Relaxed structures: Sc2Au3In

One point defect at a time was put into Sc2Au3In: In-on-Sc antisite (next to 8 Au, 3 In and 3 Sc); Au-on-In antisite; Au vacancy (next to 6 Au, 3 In and 5 Sc). The perfect cell has 36 atoms. Its lattice was held, and the atoms relaxed.

Sc2Au3In (P-3m1), relaxed in PBEsol:
{"group": "P-3m1", "cell": {"a": 4.725, "c": 11.697}, "sites": [["Au", "2c", 0, 0, 0.2391], ["Au", "2d", "1/3", "2/3", 0.0628], ["Au", "2d", "1/3", "2/3", 0.5774], ["In", "2d", "1/3", "2/3", 0.3297], ["Sc", "1a", 0, 0, 0], ["Sc", "1b", 0, 0, 0.5], ["Sc", "2d", "1/3", "2/3", 0.8225]]}

A neutral In-on-Sc antisite (next to 8 Au, 3 In and 3 Sc) in Sc2Au3In (P-3m1), 36-atom cell, relaxed in r2SCAN:
{"group": "P31m", "cell": {"a": 8.245, "c": 11.818}, "sites": [["Au", "1a", 0, 0, 0.4053], ["Au", "1a", 0, 0, 0.8861], ["Au", "2b", "1/3", "2/3", 0.4266], ["Au", "2b", "1/3", "2/3", 0.9441], ["Au", "3c", 0, 0.3377, 0.5828], ["Au", "3c", 0, 0.3664, 0.0692], ["Au", "3c", 0, 0.6709, 0.2409], ["Au", "3c", 0, 0.6763, 0.7619], ["In", "1a", 0, 0, 0.1543], ["In", "1a", 0, 0, 0.648], ["In", "2b", "1/3", "2/3", 0.6741], ["In", "3c", 0, 0.338, 0.3353], ["Sc", "2b", "1/3", "2/3", 0.1816], ["Sc", "3c", 0, 0.346, 0.8258], ["Sc", "3c", 0, 0.6696, 0.5011], ["Sc", "3c", 0, 0.6875, 0.0007]]}

A neutral In-on-Sc antisite (next to 8 Au, 3 In and 3 Sc) in Sc2Au3In (P-3m1), 36-atom cell, relaxed in PBEsol:
{"group": "P31m", "cell": {"a": 8.184, "c": 11.697}, "sites": [["Au", "1a", 0, 0, 0.403], ["Au", "1a", 0, 0, 0.8853], ["Au", "2b", "1/3", "2/3", 0.4281], ["Au", "2b", "1/3", "2/3", 0.9436], ["Au", "3c", 0, 0.3394, 0.5825], ["Au", "3c", 0, 0.367, 0.0712], ["Au", "3c", 0, 0.6715, 0.2417], ["Au", "3c", 0, 0.6775, 0.7603], ["In", "1a", 0, 0, 0.1516], ["In", "1a", 0, 0, 0.6464], ["In", "2b", "1/3", "2/3", 0.6759], ["In", "3c", 0, 0.3389, 0.3348], ["Sc", "2b", "1/3", "2/3", 0.182], ["Sc", "3c", 0, 0.3464, 0.8266], ["Sc", "3c", 0, 0.6707, 0.5008], ["Sc", "3c", 0, 0.6876, 0.0004]]}

A neutral Au-on-In antisite in Sc2Au3In (P-3m1), 36-atom cell, relaxed in r2SCAN:
{"group": "P31m", "cell": {"a": 8.245, "c": 11.818}, "sites": [["Au", "1a", 0, 0, 0.4353], ["Au", "1a", 0, 0, 0.6876], ["Au", "1a", 0, 0, 0.9474], ["Au", "2b", "1/3", "2/3", 0.4187], ["Au", "2b", "1/3", "2/3", 0.9328], ["Au", "3c", 0, 0.3299, 0.5765], ["Au", "3c", 0, 0.332, 0.0589], ["Au", "3c", 0, 0.6513, 0.7621], ["Au", "3c", 0, 0.6624, 0.2383], ["In", "2b", "1/3", "2/3", 0.6668], ["In", "3c", 0, 0.3305, 0.3304], ["Sc", "1a", 0, 0, 0.1854], ["Sc", "2b", "1/3", "2/3", 0.1747], ["Sc", "3c", 0, 0.3168, 0.818], ["Sc", "3c", 0, 0.6646, 0.9994], ["Sc", "3c", 0, 0.6654, 0.5026]]}

A neutral Au-on-In antisite in Sc2Au3In (P-3m1), 36-atom cell, relaxed in PBEsol:
{"group": "P31m", "cell": {"a": 8.184, "c": 11.697}, "sites": [["Au", "1a", 0, 0, 0.4354], ["Au", "1a", 0, 0, 0.6865], ["Au", "1a", 0, 0, 0.9452], ["Au", "2b", "1/3", "2/3", 0.4186], ["Au", "2b", "1/3", "2/3", 0.9306], ["Au", "3c", 0, 0.3288, 0.577], ["Au", "3c", 0, 0.3315, 0.0614], ["Au", "3c", 0, 0.6539, 0.7609], ["Au", "3c", 0, 0.6623, 0.2392], ["In", "2b", "1/3", "2/3", 0.6669], ["In", "3c", 0, 0.3301, 0.3301], ["Sc", "1a", 0, 0, 0.1847], ["Sc", "2b", "1/3", "2/3", 0.174], ["Sc", "3c", 0, 0.3186, 0.819], ["Sc", "3c", 0, 0.6645, 0.9992], ["Sc", "3c", 0, 0.665, 0.5025]]}

A neutral Au vacancy (next to 6 Au, 3 In and 5 Sc) in Sc2Au3In (P-3m1), 36-atom cell, relaxed in r2SCAN:
{"group": "P31m", "cell": {"a": 8.245, "c": 11.818}, "sites": [["Au", "1a", 0, 0, 0.7586], ["Au", "2b", "1/3", "2/3", 0.2392], ["Au", "2b", "1/3", "2/3", 0.765], ["Au", "3c", 0, 0.3341, 0.4157], ["Au", "3c", 0, 0.3446, 0.9398], ["Au", "3c", 0, 0.6671, 0.5797], ["Au", "3c", 0, 0.6794, 0.0676], ["In", "3c", 0, 0.3353, 0.6668], ["In", "3c", 0, 0.6728, 0.3288], ["Sc", "1a", 0, 0, 0.4916], ["Sc", "1a", 0, 0, 0.9948], ["Sc", "2b", "1/3", "2/3", 0.0033], ["Sc", "2b", "1/3", "2/3", 0.4999], ["Sc", "3c", 0, 0.3272, 0.1781], ["Sc", "3c", 0, 0.6679, 0.8241]]}

A neutral Au vacancy (next to 6 Au, 3 In and 5 Sc) in Sc2Au3In (P-3m1), 36-atom cell, relaxed in PBEsol:
{"group": "P31m", "cell": {"a": 8.184, "c": 11.697}, "sites": [["Au", "1a", 0, 0, 0.7581], ["Au", "2b", "1/3", "2/3", 0.2407], ["Au", "2b", "1/3", "2/3", 0.7641], ["Au", "3c", 0, 0.3362, 0.4174], ["Au", "3c", 0, 0.3418, 0.9384], ["Au", "3c", 0, 0.6675, 0.5784], ["Au", "3c", 0, 0.676, 0.0674], ["In", "3c", 0, 0.335, 0.6681], ["In", "3c", 0, 0.6745, 0.3277], ["Sc", "1a", 0, 0, 0.4913], ["Sc", "1a", 0, 0, 0.9966], ["Sc", "2b", "1/3", "2/3", 0.0033], ["Sc", "2b", "1/3", "2/3", 0.5006], ["Sc", "3c", 0, 0.3271, 0.1782], ["Sc", "3c", 0, 0.6678, 0.8239]]}
